Relaxed structures: GaAl3Sb4

In GaAl3Sb4, one Ga atom in 4 was replaced by In, Hg or Pb. All runs used one cell of 32 atoms, in which the atoms and the lattice relaxed.

In substituting for Ga in GaAl3Sb4 (R3m), 1 in 4, relaxed in PBE (VASP):
{"group": "R3m", "cell": {"a": 8.849, "c": 43.261}, "sites": [["Al", "3a", 0, 0, 0], ["Al", "3a", 0, 0, 0.5002], ["Al", "3a", 0, 0, 0.7501], ["Al", "9b", 0.0023, 0.5012, 0.4996], ["Al", "9b", 0.1667, 0.3334, 0.0834], ["Al", "9b", 0.1676, 0.3352, 0.3339], ["Ga", "9b", 0.1667, 0.3334, 0.5834], ["In", "3a", 0, 0, 0.2497], ["Sb", "3a", 0, 0, 0.1844], ["Sb", "3a", 0, 0, 0.4375], ["Sb", "3a", 0, 0, 0.6882], ["Sb", "3a", 0, 0, 0.9375], ["Sb", "9b", 0, 0.5, 0.6874], ["Sb", "9b", 0.0001, 0.5, 0.1875], ["Sb", "9b", 0.0009, 0.5004, 0.4372], ["Sb", "9b", 0.1725, 0.3451, 0.2718]]}

Hg substituting for Ga in GaAl3Sb4 (R3m), 1 in 4, spin-polarized, relaxed in PBE (VASP):
{"group": "R3m", "cell": {"a": 8.821, "c": 43.426}, "sites": [["Al", "3a", 0, 0, 0.2499], ["Al", "3a", 0, 0, 0.4998], ["Al", "3a", 0, 0, 0], ["Al", "9b", 0, 0.5, 0.25], ["Al", "9b", 0.0027, 0.5014, 0.9995], ["Al", "9b", 0.1669, 0.3339, 0.8339], ["Ga", "9b", 0.1672, 0.3343, 0.0835], ["Hg", "3a", 0, 0, 0.7516], ["Sb", "3a", 0, 0, 0.0625], ["Sb", "3a", 0, 0, 0.3114], ["Sb", "3a", 0, 0, 0.5623], ["Sb", "3a", 0, 0, 0.8153], ["Sb", "9b", 0.0001, 0.5001, 0.3124], ["Sb", "9b", 0.0004, 0.5002, 0.8124], ["Sb", "9b", 0.0085, 0.5043, 0.0613], ["Sb", "9b", 0.1673, 0.3345, 0.8961]]}

Pb substituting for Ga in GaAl3Sb4 (R3m), 1 in 4, relaxed in PBE (VASP):
{"group": "R3m", "cell": {"a": 8.889, "c": 43.445}, "sites": [["Al", "3a", 0, 0, 0.0001], ["Al", "3a", 0, 0, 0.2494], ["Al", "3a", 0, 0, 0.5001], ["Al", "9b", 0.0001, 0.5001, 0.25], ["Al", "9b", 0.0031, 0.5016, 0.9988], ["Al", "9b", 0.1686, 0.3373, 0.8341], ["Ga", "9b", 0.0036, 0.5018, 0.7505], ["Pb", "3a", 0, 0, 0.7493], ["Sb", "3a", 0, 0, 0.0627], ["Sb", "3a", 0, 0, 0.3109], ["Sb", "3a", 0, 0, 0.5627], ["Sb", "3a", 0, 0, 0.8175], ["Sb", "9b", 0.0271, 0.5135, 0.0607], ["Sb", "9b", 0.1669, 0.3338, 0.1462], ["Sb", "9b", 0.1669, 0.3338, 0.8963], ["Sb", "9b", 0.1669, 0.3338, 0.6459]]}
